Trigonal Ga6PN2As3 from first principles

Ga6PN2As3 was built from Ga2PAs (P3m1; itself made from GaAs by substitution) by replacing 66.7% of the P by N in an ordered pattern.

Our DFT code relaxed the cell in PBE, with our DFT code's soft PAW datasets, plane waves to 420 eV, Gaussian smearing of 0.1 eV. A copy was also relaxed with the machine-learned potential PET-OMat-S and r2SCAN (our DFT code).

Computing times, on virtual CPUs of a shared Intel Xeon (Granite Rapids) server
Method | k-points | One run
PBE (our DFT code) | 5×5×5 | 80 s on 1 CPU
r2SCAN (our DFT code) | 5×5×5 | 56 s on 1 CPU
PET-OMat-S | n/a | 1 s on 1 CPU
One run is the wall time to compute the 12-atom cell from scratch, at fixed geometry with those k-points, plus any analysis of its bands, orbitals and charges, which differs between methods.

The density of states is a broadened average over interpolated bands, and can be 20% or more from the value at the Fermi level itself. The formation energy's elemental references include orthorhombic P.

data_Ga6PN2As3
_symmetry_space_group_name_H-M 'P31m'
_symmetry_Int_Tables_number 157
_cell_length_a 6.477
_cell_length_b 6.477
_cell_length_c 6.191
_cell_angle_alpha 90
_cell_angle_beta 90
_cell_angle_gamma 120
loop_
_atom_site_label
_atom_site_fract_x
_atom_site_fract_y
_atom_site_fract_z
N1 0.3333 0.6667 0.3756
P1 0 0 0.3712
Ga1 0.3333 0.6667 0.0547
Ga2 0 0 0.9889
Ga3 0 0.3763 0.4698
As1 0 0.3493 0.8712

Property | PBE | PET-OMat-S | r2SCAN
Formation energy (eV/atom) | −0.167 | −0.193 | −0.283
Volume per atom (Å³) | 18.74 | 18.74 | 18.05
Bulk modulus (GPa) | 81 | 81 | n/a
Density of states within 0.4 eV of E_F (states/eV per atom) | 0.08 | n/a | 0.05
Shear modulus (GPa) | 45 | 47 | n/a

It has no band gap in PBE. Local-orbital PBE+D3 in the program CP2K has no result, as it failed a test of convergence.

At 0 K, PBE finds no imaginary vibration at the zone centre. Its PBE energy of mixing from Ga2PAs and Ga2NAs in the P3m1 structure is −15 meV/atom.